Relaxed structures: MgLa2YO

One point defect at a time was put into MgLa2YO: Mg vacancy; Y-on-Mg antisite; La-on-Mg antisite. The perfect cell has 40 atoms. Its lattice was held, and the atoms relaxed.

A neutral Mg vacancy in MgLa2YO (P4/mmm), 40-atom cell, relaxed in r2SCAN:
{"group": "I4/mmm", "cell": {"a": 10.406, "c": 18.878}, "sites": [["La", "16n", 0, 0.2466, 0.1186], ["La", "16n", 0, 0.253, 0.3715], ["Mg", "2b", 0, 0, 0.5], ["Mg", "4c", 0, 0.5, 0], ["Mg", "4d", 0, 0.5, 0.25], ["Mg", "4e", 0, 0, 0.2467], ["O", "16m", 0.2498, 0.2498, 0.1242], ["Y", "8f", 0.25, 0.25, 0.25], ["Y", "8h", 0.235, 0.235, 0.5]]}

A neutral Mg vacancy in MgLa2YO (P4/mmm), 40-atom cell, relaxed in PBEsol:
{"group": "I4/mmm", "cell": {"a": 10.224, "c": 18.692}, "sites": [["La", "16n", 0, 0.2464, 0.3804], ["La", "16n", 0, 0.2527, 0.1277], ["Mg", "2a", 0, 0, 0], ["Mg", "4c", 0, 0.5, 0], ["Mg", "4d", 0, 0.5, 0.25], ["Mg", "4e", 0, 0, 0.252], ["O", "16m", 0.2496, 0.2496, 0.3757], ["Y", "8f", 0.25, 0.25, 0.25], ["Y", "8h", 0.2368, 0.2368, 0]]}

A neutral Mg vacancy in MgLa2YO (P4/mmm), 40-atom cell, relaxed in r2SCAN+SOC:
{"group": "I4/mmm", "cell": {"a": 10.408, "c": 18.873}, "sites": [["La", "16n", 0, 0.2465, 0.3815], ["La", "16n", 0, 0.253, 0.1286], ["Mg", "2a", 0, 0, 0], ["Mg", "4c", 0, 0.5, 0], ["Mg", "4d", 0, 0.5, 0.25], ["Mg", "4e", 0, 0, 0.2533], ["O", "16m", 0.2498, 0.2498, 0.3758], ["Y", "8f", 0.25, 0.25, 0.25], ["Y", "8h", 0.2349, 0.2349, 0]]}

A neutral Y-on-Mg antisite in MgLa2YO (P4/mmm), 40-atom cell, relaxed in r2SCAN:
{"group": "I4/mmm", "cell": {"a": 10.406, "c": 18.878}, "sites": [["La", "16n", 0, 0.2496, 0.1243], ["La", "16n", 0, 0.25, 0.3729], ["Mg", "2b", 0, 0, 0.5], ["Mg", "4c", 0, 0.5, 0], ["Mg", "4d", 0, 0.5, 0.25], ["Mg", "4e", 0, 0, 0.2488], ["O", "16m", 0.2478, 0.2478, 0.3746], ["Y", "2a", 0, 0, 0], ["Y", "8f", 0.25, 0.25, 0.25], ["Y", "8h", 0.2474, 0.2474, 0.5]]}

A neutral Y-on-Mg antisite in MgLa2YO (P4/mmm), 40-atom cell, relaxed in PBEsol:
{"group": "I4/mmm", "cell": {"a": 10.224, "c": 18.692}, "sites": [["La", "16n", 0, 0.2502, 0.3754], ["La", "16n", 0, 0.2502, 0.1262], ["Mg", "2a", 0, 0, 0], ["Mg", "4c", 0, 0.5, 0], ["Mg", "4d", 0, 0.5, 0.25], ["Mg", "4e", 0, 0, 0.2508], ["O", "16m", 0.2486, 0.2486, 0.1252], ["Y", "2b", 0, 0, 0.5], ["Y", "8f", 0.25, 0.25, 0.25], ["Y", "8h", 0.2484, 0.2484, 0]]}

A neutral Y-on-Mg antisite in MgLa2YO (P4/mmm), 40-atom cell, relaxed in r2SCAN+SOC:
{"group": "I4/mmm", "cell": {"a": 10.408, "c": 18.873}, "sites": [["La", "16n", 0, 0.2496, 0.3757], ["La", "16n", 0, 0.2501, 0.127], ["Mg", "2a", 0, 0, 0], ["Mg", "4c", 0, 0.5, 0], ["Mg", "4d", 0, 0.5, 0.25], ["Mg", "4e", 0, 0, 0.2512], ["O", "16m", 0.2478, 0.2478, 0.1254], ["Y", "2b", 0, 0, 0.5], ["Y", "8f", 0.25, 0.25, 0.25], ["Y", "8h", 0.2475, 0.2475, 0]]}

A neutral La-on-Mg antisite in MgLa2YO (P4/mmm), 40-atom cell, relaxed in r2SCAN:
{"group": "I4/mmm", "cell": {"a": 10.406, "c": 18.878}, "sites": [["La", "2a", 0, 0, 0], ["La", "16n", 0, 0.25, 0.125], ["La", "16n", 0, 0.2503, 0.3734], ["Mg", "2b", 0, 0, 0.5], ["Mg", "4c", 0, 0.5, 0], ["Mg", "4d", 0, 0.5, 0.25], ["Mg", "4e", 0, 0, 0.2492], ["O", "16m", 0.2474, 0.2474, 0.3745], ["Y", "8f", 0.25, 0.25, 0.25], ["Y", "8h", 0.2478, 0.2478, 0.5]]}

A neutral La-on-Mg antisite in MgLa2YO (P4/mmm), 40-atom cell, relaxed in PBEsol:
{"group": "I4/mmm", "cell": {"a": 10.224, "c": 18.692}, "sites": [["La", "2b", 0, 0, 0.5], ["La", "16n", 0, 0.2501, 0.3747], ["La", "16n", 0, 0.2505, 0.1256], ["Mg", "2a", 0, 0, 0], ["Mg", "4c", 0, 0.5, 0], ["Mg", "4d", 0, 0.5, 0.25], ["Mg", "4e", 0, 0, 0.2502], ["O", "16m", 0.2484, 0.2484, 0.1254], ["Y", "8f", 0.25, 0.25, 0.25], ["Y", "8h", 0.2497, 0.2497, 0]]}

A neutral La-on-Mg antisite in MgLa2YO (P4/mmm), 40-atom cell, relaxed in r2SCAN+SOC:
{"group": "I4/mmm", "cell": {"a": 10.408, "c": 18.873}, "sites": [["La", "2b", 0, 0, 0.5], ["La", "16n", 0, 0.25, 0.375], ["La", "16n", 0, 0.2503, 0.1266], ["Mg", "2a", 0, 0, 0], ["Mg", "4c", 0, 0.5, 0], ["Mg", "4d", 0, 0.5, 0.25], ["Mg", "4e", 0, 0, 0.2508], ["O", "16m", 0.2474, 0.2474, 0.1255], ["Y", "8f", 0.25, 0.25, 0.25], ["Y", "8h", 0.248, 0.248, 0]]}
